Relaxed structures: Ag3Cu4

Films of Ag3Cu4 with (010) faces were cut to different thicknesses. Each has the bulk's composition, and bare surfaces. Indices refer to the conventional cell of the ordered crystal (Cm). On the tetragonal axes of the simpler crystal in which Cu and Ag aren't told apart, (010) is of the type {100}. The in-plane lattice was held at the bulk's, and all atoms relaxed.

Ag3Cu4 (Cm), relaxed in PBEsol:
{"group": "Cm", "cell": {"a": 10.744, "b": 2.761, "c": 6.712, "beta": 105.82}, "sites": [["Ag", "2a", 0.0842, 0.5, 0.7111], ["Ag", "2a", 0.3405, 0.5, 0.5974], ["Ag", "2a", 0.4199, 0, 0.2885], ["Cu", "2a", 0.1364, 0, 0.3935], ["Cu", "2a", 0.1996, 0.5, 0.1328], ["Cu", "2a", 0.2941, 0, 0.9007], ["Cu", "2a", 0.5, 0.5, 0.9997]]}

The (010) surface of Ag3Cu4 (Cm), 4.1 Å film, relaxed in r2SCAN:
21
Lattice="6.7919 0.0315 0 -2.9175 10.3775 0 0 0 15.7603" pbc="T T F"
Ag -0.881 9.423 6.316
Ag 5.048 0.73 6.38
Ag 0.57 6.959 6.463
Cu 0.532 2.179 6.674
Cu 3.07 3.693 6.712
Cu 5.148 5.192 6.702
Cu 3.237 8.518 6.663
Cu 0.261 0.058 7.88
Ag 2.744 1.343 7.88
Cu 5.194 2.979 7.88
Ag 0.681 4.47 7.88
Ag 2.924 6.129 7.88
Cu -1.63 7.416 7.88
Cu 1.209 9.122 7.88
Cu 3.07 3.693 9.049
Cu 0.532 2.179 9.087
Cu 5.148 5.192 9.059
Cu 3.237 8.518 9.098
Ag 0.57 6.959 9.298
Ag 5.048 0.73 9.381
Ag -0.881 9.423 9.445

The (010) surface of Ag3Cu4 (Cm), 4.1 Å film, relaxed in PBEsol:
21
Lattice="6.7116 0.0004 0 -2.9304 10.3369 0 0 0 15.7603" pbc="T T F"
Ag -0.911 9.375 6.312
Ag 5.012 0.698 6.391
Ag 0.544 6.933 6.478
Cu 0.558 2.179 6.679
Cu 2.964 3.646 6.715
Cu 5.049 5.15 6.702
Cu 3.147 8.447 6.661
Cu 0.281 0.052 7.88
Ag 2.737 1.299 7.88
Cu 5.104 2.934 7.88
Ag 0.622 4.462 7.88
Ag 2.856 6.074 7.88
Cu -1.641 7.395 7.88
Cu 1.141 9.085 7.88
Cu 2.964 3.646 9.045
Cu 0.558 2.179 9.081
Cu 5.049 5.15 9.058
Cu 3.147 8.447 9.099
Ag 0.544 6.933 9.282
Ag 5.012 0.698 9.369
Ag -0.911 9.375 9.449

The (010) surface of Ag3Cu4 (Cm), 5.5 Å film, relaxed in r2SCAN:
28
Lattice="6.7919 0.0315 0 -2.9175 10.3775 0 0 0 17.1405" pbc="T T F"
Ag 4.694 0.649 6.5
Ag 0.715 6.984 6.457
Cu 3.166 3.81 6.589
Ag -0.74 9.48 6.56
Cu 0.061 2.043 6.66
Cu 5.302 5.241 6.677
Cu 3.497 8.477 6.711
Ag 0.777 4.351 7.62
Ag 2.347 1.614 7.735
Ag 3.076 6.123 7.699
Cu 5.02 3.074 7.85
Cu -1.371 7.37 7.933
Cu 0.05 0.014 7.997
Cu 1.516 8.966 8.03
Cu 2.975 3.777 9.111
Cu -1.409 5.202 9.143
Cu 0.087 2.181 9.207
Cu 3.561 8.263 9.29
Ag 4.535 0.934 9.441
Ag 0.888 6.803 9.405
Ag -0.682 9.54 9.521
Cu 4.955 3.288 10.43
Cu 6.76 0.052 10.463
Cu -1.398 7.232 10.481
Ag 0.719 4.291 10.58
Ag 3.235 5.838 10.64
Cu 1.707 8.999 10.552
Ag 2.174 1.795 10.684

The (010) surface of Ag3Cu4 (Cm), 5.5 Å film, relaxed in PBEsol:
28
Lattice="6.7116 0.0004 0 -2.9304 10.3369 0 0 0 17.1405" pbc="T T F"
Ag 4.643 0.622 6.518
Ag 0.696 6.955 6.48
Cu 3.078 3.77 6.588
Ag -0.776 9.434 6.576
Cu 0.081 2.041 6.661
Cu 5.213 5.199 6.675
Cu 3.399 8.403 6.717
Ag 0.732 4.341 7.636
Ag 3.022 6.066 7.713
Ag 2.33 1.58 7.754
Cu 4.938 3.025 7.841
Cu -1.378 7.346 7.947
Cu 0.05 0.009 8.003
Cu 1.439 8.922 8.044
Cu 2.904 3.753 9.096
Cu -1.415 5.178 9.138
Cu 0.087 2.178 9.193
Cu 3.473 8.193 9.3
Ag 4.487 0.898 9.428
Ag 0.865 6.748 9.386
Ag -0.733 9.509 9.504
Cu 4.864 3.235 10.424
Cu 6.678 0.03 10.466
Cu -1.385 7.21 10.48
Ag 0.689 4.266 10.565
Ag 3.178 5.79 10.622
Cu 1.613 8.938 10.553
Ag 2.162 1.787 10.66

The (010) surface of Ag3Cu4 (Cm), 6.9 Å film, relaxed in r2SCAN:
35
Lattice="6.7919 0.0315 0 -2.9175 10.3775 0 0 0 18.5207" pbc="T T F"
Ag 0.561 6.861 6.383
Ag -0.706 9.481 6.443
Ag 4.782 0.598 6.451
Cu 0.102 2.111 6.691
Cu 3.528 8.563 6.662
Cu 3.189 3.884 6.753
Cu 5.269 5.199 6.828
Ag 2.45 1.644 7.739
Ag 0.782 4.335 7.75
Ag 2.98 6.237 7.752
Cu -1.491 7.388 7.921
Cu 1.483 8.809 7.892
Cu 0.165 0.08 7.952
Cu 5.053 3.02 7.975
Ag 4.708 0.717 9.26
Cu 0.276 2.194 9.26
Cu 3.018 3.844 9.26
Cu 5.171 5.215 9.26
Ag 0.652 6.719 9.26
Cu 3.488 8.446 9.26
Ag -0.66 9.546 9.26
Cu 5.053 3.02 10.546
Cu 0.165 0.08 10.569
Cu -1.491 7.388 10.6
Cu 1.483 8.809 10.628
Ag 2.45 1.644 10.782
Ag 0.782 4.335 10.77
Ag 2.98 6.237 10.769
Cu 5.269 5.199 11.693
Cu 0.102 2.111 11.83
Cu 3.189 3.884 11.768
Cu 3.528 8.563 11.859
Ag 4.782 0.598 12.07
Ag 0.561 6.861 12.137
Ag -0.706 9.481 12.078

The (010) surface of Ag3Cu4 (Cm), 6.9 Å film, relaxed in PBEsol:
35
Lattice="6.7116 0.0004 0 -2.9304 10.3369 0 0 0 18.5207" pbc="T T F"
Ag 0.557 6.835 6.416
Ag 4.719 0.602 6.469
Ag -0.741 9.434 6.466
Cu 0.123 2.11 6.702
Cu 3.439 8.465 6.662
Cu 3.09 3.832 6.755
Cu 5.171 5.154 6.82
Ag 2.423 1.602 7.768
Ag 0.725 4.331 7.78
Ag 2.928 6.164 7.779
Cu 0.148 0.066 7.949
Cu -1.489 7.354 7.925
Cu 1.424 8.794 7.9
Cu 4.971 2.98 7.969
Ag 4.656 0.708 9.26
Cu 0.272 2.181 9.26
Cu 2.943 3.803 9.26
Cu 5.106 5.16 9.26
Ag 0.639 6.708 9.26
Cu 3.408 8.361 9.26
Ag -0.708 9.5 9.26
Cu 0.148 0.066 10.572
Cu 4.971 2.98 10.551
Cu -1.489 7.354 10.595
Cu 1.424 8.794 10.62
Ag 0.725 4.331 10.741
Ag 2.928 6.164 10.741
Ag 2.423 1.602 10.752
Cu 5.171 5.154 11.701
Cu 0.123 2.11 11.819
Cu 3.09 3.832 11.765
Cu 3.439 8.465 11.858
Ag 4.719 0.602 12.052
Ag 0.557 6.835 12.105
Ag -0.741 9.434 12.054
